Computed properties of Lu2Ti2O7 (C2/m)

The starting structure is a calculated one from the Alexandria database (agm002175736).

Method
r2SCAN: meta-GGA DFT (our DFT code), gave the structure
HSE06: hybrid DFT (VASP), at the r2SCAN geometry
PBEsol: plane-wave DFT (our DFT code), relaxed for itself
SevenNet-0+D3(BJ): machine-learned potential, relaxed for itself

Computing times, on virtual CPUs of a shared AMD EPYC server
Method | k-points | One run
r2SCAN (our DFT code) | 5×5×5 | 60 s on 1 CPU
PBEsol (our DFT code) | 5×5×5 | 31 s on 1 CPU
TASK (VASP) | 5×5×5 | not given
r2SCAN (our DFT code, second run) | 5×5×5 | 36 s on 1 CPU
HSE06 (VASP) | 3×3×3 | not given
HISS (our DFT code) | 3×3×3 | 72 s on 1 CPU
HSE06+BSE (VASP) | 4×4×4 | not given
SevenNet-0+D3(BJ) | n/a | under 1 s on 1 CPU
PBEsol+DMFT (w2dynamics) | 6×6×6 | not given
One run is the wall time to compute the 11-atom cell from scratch, at fixed geometry with those k-points, plus any analysis of its bands, orbitals and charges, which differs between methods. The time of a method with +BSE in its name includes its semilocal bands and screening, but not the run whose gap it borrows. DMFT's k-points and times are for primitive cells, which can have fewer atoms, and one run covers its bands and all the iterations of its loop.

Structure
data_Lu2Ti2O7
_symmetry_space_group_name_H-M 'C2/m'
_symmetry_Int_Tables_number 12
_cell_length_a 6.603
_cell_length_b 9.22
_cell_length_c 5.218
_cell_angle_alpha 90
_cell_angle_beta 100.91
_cell_angle_gamma 90
loop_
_atom_site_label
_atom_site_fract_x
_atom_site_fract_y
_atom_site_fract_z
O1 0 0 0.5
O2 0.5728 0 0.2754
O3 0.2315 0.1658 0.2054
Ti1 0.2488 0 0.3995
Lu1 0 0.3115 0

Lu has 6 O at 2.16 to 2.25 Å; Ti has 5 O at 1.82 to 2.35 Å.

Properties
Property | r2SCAN | HSE06 | PBEsol | SevenNet-0+D3(BJ)
Band gap (eV) | 4.13 | 5.55 | 3.66 | n/a
Formation energy (eV/atom) | −3.604 | n/a | −3.373 | −3.451
Volume per atom (Å³) | 14.18 | n/a | 14.05 | 14.10
Mean static permittivity | 13.5 | n/a | 14.3 | n/a
Bulk modulus (GPa) | n/a | n/a | 135 | 128
Harmonic-mean hole mass (m_e) | 1.38 | n/a | 1.29 | n/a
Mean electronic permittivity | 4.00 | n/a | 4.34 | n/a
Shear modulus (GPa) | n/a | n/a | 43 | 39

In r2SCAN the gap is indirect; the valence edge is mainly O p; the conduction edge is mainly Ti d. Dynamical mean-field theory (PBEsol+DMFT in w2dynamics; U = 4.6 eV and J = 0.57 eV on Ti d; a static U of 8 eV on O p; no 4f states) describes the paramagnet at 600 K. Such results depend on U and J, and a gap is typically 0.6 eV off. The paramagnet is an insulator, whose states are 2% Ti d just below the gap and 90% just above. It has a gap of about 5.3 eV and no large unscreened d moment.

Experiment
A sample of this composition has been made, with a cell that fits Fd-3m (Saha et al., 2008).

Stability
At 0 K, r2SCAN finds no imaginary vibration at the zone centre.